KCrSnO4 (Cc)

The starting structure is that of KAlSiO4 (P31c), with Al replaced by Cr, and Si replaced by Sn.

VASP relaxed the atoms and the lattice in PBE+U, with PBE PAW potentials (O, K_sv, Cr_pv, Sn_d), a 520 eV cutoff, Gaussian smearing of 0.05 eV, U = 3.7 eV on Cr d and 4×3×2 k-points along the computed cell's own vectors. r2SCAN was run once at that geometry, with no U, from the same starting spins. Its potential for Cr has the 3p shell in the core. The spins are collinear and spin–orbit coupling is left out, so no moment has an orbital part. An atom's moment is the part within a sphere round it, so the atoms' moments needn't add up to the cell's. In a test, such moments on V to Ni lay typically 0.2 to 0.4 μB from measured ordered moments. In a test, a search of spin orders like the one below ended with antiparallel spins for three in four known antiferromagnets, and with parallel ones for seven in eight ferromagnets.

Computing times, on virtual CPUs of a shared Intel Xeon server
Method | k-points | Work | Runs | Total CPU time
PBE+U (VASP) | 4×3×2 | 1 cell of 28 atoms, relaxed | 42 | 35 h
r2SCAN (VASP) | 4×3×2 | 1 cell of 28 atoms, fixed geometry | 1 | 1.8 h
A total includes any relaxation, mostly from another method's geometry, and further runs for band edges, spin states, other properties or references, whose cells and meshes can differ.

A machine-learned potential finds that the relaxed structure, once disturbed, distorts and gains about 139 meV per atom or more. The PBE+U formation energy is against the pure elements, each relaxed by the same method but with no U on Cr. It includes the fitted corrections of Wang et al. (2021) that the Materials Project uses: −0.687 eV for each O and −1.999 eV for each Cr. In a test on known compounds, such values lay typically 0.05 eV per atom from measured enthalpies, and over 0.18 in one case of ten. It doesn't show whether the crystal is stable against other compounds.

Net spin moment of the 28-atom cell: PBE+U gives 0.00 μB, r2SCAN gives 0.00 μB
Formation energy: PBE+U gives −1.910 eV/atom
Volume: PBE+U gives 18.33 Å³ per atom

In PBE+U the state given has antiparallel spins that cancel, and a gap at the computed k-points. Its spins started with sizes of 4 μB on Cr. The cell was doubled to hold this order. The crystal was first relaxed from a start with parallel spins, and two other patterns of signs were then tried at that geometry. The lower lay 9 meV per atom of Cr below the first state, so it was relaxed in its turn and is the one given. The first had parallel spins, with a net moment of 12.00 μB for this cell. So small a difference leaves the true order open. The relaxation kept the symmetry of the atoms and their starting spins. Any distortions of under 0.02 Å were then averaged out. The crystal started in the space group P31c and ended in Cc. That change may belong to this one state at 0 K, and need not be seen in a sample.

The crystal is monoclinic (Cc). Its 28-atom cell in fractional coordinates:
a, b, c = 5.938, 9.367, 9.24 Å; α, β, γ = 90°, 92.94°, 90°
O 0.5918 0.2157 0.7544
O 0.0918 0.2843 0.2544
O 0.1777 0.2302 0.5861
O 0.1253 0.5432 0.4631
O 0.6665 0.3501 0.475
O 0.1665 0.1499 0.975
O 0.6253 0.9568 0.9631
O 0.6777 0.2698 0.0861
O 0.0918 0.7157 0.7544
O 0.5918 0.7843 0.2544
O 0.6777 0.7302 0.5861
O 0.6253 0.0432 0.4631
O 0.1665 0.8501 0.475
O 0.6665 0.6499 0.975
O 0.1253 0.4568 0.9631
O 0.1777 0.7698 0.0861
K 0.9549 0.0174 0.7301
K 0.9549 0.9826 0.2301
K 0.4549 0.5174 0.7301
K 0.4549 0.4826 0.2301
Cr 0.9909 0.301 0.0567
Cr 0.4909 0.199 0.5567
Cr 0.4909 0.801 0.0567
Cr 0.9909 0.699 0.5567
Sn 0.4929 0.1529 0.9458
Sn 0.9929 0.3471 0.4458
Sn 0.9929 0.6529 0.9458
Sn 0.4929 0.8471 0.4458

Spin moments in μB, in the same order of atoms:
PBE+U: 0.03 −0.03 0.01 −0.01 0.03 −0.03 0.01 −0.01 −0.03 0.03 −0.01 0.01 −0.03 0.03 −0.01 0.01 0.00 0.00 0.00 0.00 2.86 −2.86 −2.86 2.86 0.01 −0.01 −0.01 0.01
r2SCAN: 0.02 −0.02 −0.01 0.00 0.02 −0.02 0.00 0.01 −0.02 0.02 0.01 0.00 −0.02 0.02 0.00 −0.01 0.00 0.00 0.00 0.00 2.75 −2.75 −2.75 2.75 0.02 −0.02 −0.02 0.02